Relaxed structures: V2PtSi2

In V2PtSi2, one V atom in 12 was replaced by Cr, Mo or Hf. All runs used one cell of 30 atoms, in which the atoms and the lattice relaxed.

V2PtSi2 (P4/mbm), relaxed in PBEsol:
{"group": "P4/mbm", "cell": {"a": 6.182, "c": 3.461}, "sites": [["Pt", "2b", 0, 0, 0.5], ["Si", "4h", 0.1314, 0.3686, 0.5], ["V", "4g", 0.167, 0.667, 0]]}

Cr substituting for V in V2PtSi2 (P4/mbm), 1 in 12, spin-polarized, relaxed in PBEsol:
{"group": "Amm2", "cell": {"a": 10.376, "b": 8.75, "c": 8.732}, "sites": [["Cr", "2a", 0, 0, 0.6689], ["Pt", "4e", 0.5, 0.2487, 0.2499], ["Pt", "8f", 0.1666, 0.2499, 0.7503], ["Si", "2b", 0.5, 0, 0.132], ["Si", "2b", 0.5, 0, 0.8693], ["Si", "4c", 0.1667, 0, 0.8667], ["Si", "4c", 0.1671, 0, 0.1302], ["Si", "4e", 0.5, 0.1314, 0.4992], ["Si", "8f", 0.165, 0.1312, 0.5018], ["V", "2a", 0, 0, 0.3324], ["V", "4c", 0.3314, 0, 0.3328], ["V", "4c", 0.3364, 0, 0.6674], ["V", "4d", 0, 0.1656, 0.9992], ["V", "8f", 0.3333, 0.1675, 0.9995]]}

Mo substituting for V in V2PtSi2 (P4/mbm), 1 in 12, relaxed in PBEsol:
{"group": "Amm2", "cell": {"a": 10.417, "b": 8.753, "c": 8.756}, "sites": [["Mo", "2a", 0, 0, 0.6671], ["Pt", "4e", 0.5, 0.2495, 0.2505], ["Pt", "8f", 0.1687, 0.2489, 0.25], ["Si", "2b", 0.5, 0, 0.1312], ["Si", "2b", 0.5, 0, 0.8683], ["Si", "4c", 0.1666, 0, 0.1317], ["Si", "4c", 0.1688, 0, 0.8704], ["Si", "4e", 0.5, 0.1312, 0.5005], ["Si", "8f", 0.1687, 0.1322, 0.4987], ["V", "2a", 0, 0, 0.3314], ["V", "4c", 0.334, 0, 0.3326], ["V", "4c", 0.3341, 0, 0.6675], ["V", "4d", 0, 0.1683, 0.9997], ["V", "8f", 0.3347, 0.1667, 0.0004]]}

Hf substituting for V in V2PtSi2 (P4/mbm), 1 in 12, relaxed in PBEsol:
{"group": "Amm2", "cell": {"a": 10.573, "b": 8.705, "c": 8.8}, "sites": [["Hf", "2a", 0, 0, 0.6705], ["Pt", "4e", 0.5, 0.2464, 0.7499], ["Pt", "8f", 0.1698, 0.2491, 0.7487], ["Si", "2b", 0.5, 0, 0.1299], ["Si", "2b", 0.5, 0, 0.8674], ["Si", "4c", 0.1693, 0, 0.1363], ["Si", "4c", 0.177, 0, 0.8772], ["Si", "4e", 0.5, 0.1313, 0.5005], ["Si", "8f", 0.1734, 0.1333, 0.4939], ["V", "2a", 0, 0, 0.3361], ["V", "4c", 0.3322, 0, 0.6648], ["V", "4c", 0.3418, 0, 0.3304], ["V", "4d", 0, 0.1631, 0.0007], ["V", "8f", 0.3376, 0.1681, 0.0016]]}
